Crystal record: LiScIr4O8 (F-43m)

This crystal was built from CuInIr4O8 (F-43m; itself made from MnRh2O4 by substitution) by replacing Cu by Li, then replacing In by Sc.

How was it computed?
Structure relaxed by PBE in the program Quantum ESPRESSO. Also run on that structure: r2SCAN (VASP) and LDA (VASP). Relaxed separately: the machine-learned potential MACE-MPA-0.

Computing times, on virtual CPUs of a shared server
Method | k-points | One run
PBE (Quantum ESPRESSO) | 6×6×6 | 2.3 min on 8 CPUs
LDA (VASP) | 6×6×6 | not given
r2SCAN (VASP) | 6×6×6 | not given
MACE-MPA-0 | n/a | under 1 s on 1 CPU
One run is the wall time to compute the 14-atom cell from scratch, at fixed geometry with those k-points, plus any analysis of its bands, orbitals and charges, which differs between methods.

Spin-orbit coupling is left out of the properties listed below, though the crystal holds Ir.

Where are the atoms?
The crystal is cubic (F-43m). Its primitive cell in POSCAR format:
LiScIr4O8
1.0
-6.2038 0 0
-3.1019 -3.1019 4.3867
-3.1019 3.1019 4.3867
O Li Sc Ir
8 1 1 4
Direct
0.1692 0.6103 0.6103
0.6103 0.1692 0.6103
0.6103 0.6103 0.6103
0.136 0.136 0.136
0.5919 0.136 0.136
0.6103 0.6103 0.1692
0.136 0.5919 0.136
0.136 0.136 0.5919
0.75 0.75 0.75
0 0 0
0.3765 0.3765 0.3765
0.3765 0.8705 0.3765
0.8705 0.3765 0.3765
0.3765 0.3765 0.8705

Li has 4 O at 2.12 Å; Sc has 4 O at 2.07 Å; Ir has 6 O at 2.06 to 2.12 Å.

What is known of its stability?
At 0 K, MACE-MPA-0 finds it unstable against strain.

What does the calculation predict?
Property | Method and value
Band gap (eV) | PBE gives 1.31, r2SCAN gives 1.65, LDA gives 1.14
Formation energy (eV/atom) | PBE gives −1.043, MACE-MPA-0 gives −1.208
Volume per atom (Å³) | PBE gives 12.06, MACE-MPA-0 gives 11.78
Harmonic-mean electron mass (m_e) | LDA gives 0.955

In PBE the valence edge is mainly Ir d and O p.